Relaxed structures: ZrAs

In ZrAs, every Zr atom was replaced by Ti, Sn or La. Each began in the structure of ZrAs, and the atoms and the lattice relaxed within its symmetry.

TiAs (Fm-3m), held on the lattice of ZrAs, relaxed in PBEsol (Quantum ESPRESSO):
{"group": "Fm-3m", "cell": {"a": 5.406}, "sites": [["As", "4a", 0, 0, 0], ["Ti", "4b", 0, 0, 0.5]]}
